Relaxed structures: MoN2

Hydrostatic pressure was applied to MoN2. The atoms and the lattice relaxed at each pressure.

MoN2 (P63/mmc), relaxed in mBEEF (VASP):
{"group": "P6_3/mmc", "cell": {"a": 2.906, "c": 7.7}, "sites": [["Mo", "2c", "1/3", "2/3", 0.25], ["N", "4e", 0, 0, 0.0901]]}

MoN2 (P63/mmc), at 5 GPa, relaxed in r2SCAN (VASP):
{"group": "P6_3/mmc", "cell": {"a": 2.898, "c": 7.706}, "sites": [["Mo", "2c", "1/3", "2/3", 0.25], ["N", "4e", 0, 0, 0.0893]]}

MoN2 (P63/mmc), at 5 GPa, relaxed in PBEsol (VASP):
{"group": "P6_3/mmc", "cell": {"a": 2.875, "c": 7.693}, "sites": [["Mo", "2c", "1/3", "2/3", 0.25], ["N", "4e", 0, 0, 0.0891]]}

MoN2 (P63/mmc), at 5 GPa, relaxed in mBEEF (VASP):
{"group": "P6_3/mmc", "cell": {"a": 2.888, "c": 7.68}, "sites": [["Mo", "2c", "1/3", "2/3", 0.25], ["N", "4e", 0, 0, 0.0899]]}

MoN2 (P63/mmc), at 10 GPa, relaxed in r2SCAN (VASP):
{"group": "P6_3/mmc", "cell": {"a": 2.882, "c": 7.687}, "sites": [["Mo", "2c", "1/3", "2/3", 0.25], ["N", "4e", 0, 0, 0.0891]]}

MoN2 (P63/mmc), at 10 GPa, relaxed in PBEsol (VASP):
{"group": "P6_3/mmc", "cell": {"a": 2.859, "c": 7.676}, "sites": [["Mo", "2c", "1/3", "2/3", 0.25], ["N", "4e", 0, 0, 0.089]]}

MoN2 (P63/mmc), at 10 GPa, relaxed in mBEEF (VASP):
{"group": "P6_3/mmc", "cell": {"a": 2.872, "c": 7.661}, "sites": [["Mo", "2c", "1/3", "2/3", 0.25], ["N", "4e", 0, 0, 0.0898]]}

MoN2 (P63/mmc), at 15 GPa, relaxed in r2SCAN (VASP):
{"group": "P6_3/mmc", "cell": {"a": 2.867, "c": 7.67}, "sites": [["Mo", "2c", "1/3", "2/3", 0.25], ["N", "4e", 0, 0, 0.089]]}

MoN2 (P63/mmc), at 15 GPa, relaxed in PBEsol (VASP):
{"group": "P6_3/mmc", "cell": {"a": 2.844, "c": 7.66}, "sites": [["Mo", "2c", "1/3", "2/3", 0.25], ["N", "4e", 0, 0, 0.0889]]}

MoN2 (P63/mmc), at 15 GPa, relaxed in mBEEF (VASP):
{"group": "P6_3/mmc", "cell": {"a": 2.857, "c": 7.645}, "sites": [["Mo", "2c", "1/3", "2/3", 0.25], ["N", "4e", 0, 0, 0.0896]]}

MoN2 (P63/mmc), at 20 GPa, relaxed in r2SCAN (VASP):
{"group": "P6_3/mmc", "cell": {"a": 2.852, "c": 7.655}, "sites": [["Mo", "2c", "1/3", "2/3", 0.25], ["N", "4e", 0, 0, 0.0889]]}

MoN2 (P63/mmc), at 20 GPa, relaxed in PBEsol (VASP):
{"group": "P6_3/mmc", "cell": {"a": 2.83, "c": 7.644}, "sites": [["Mo", "2c", "1/3", "2/3", 0.25], ["N", "4e", 0, 0, 0.0887]]}

MoN2 (P63/mmc), at 20 GPa, relaxed in mBEEF (VASP):
{"group": "P6_3/mmc", "cell": {"a": 2.842, "c": 7.629}, "sites": [["Mo", "2c", "1/3", "2/3", 0.25], ["N", "4e", 0, 0, 0.0895]]}
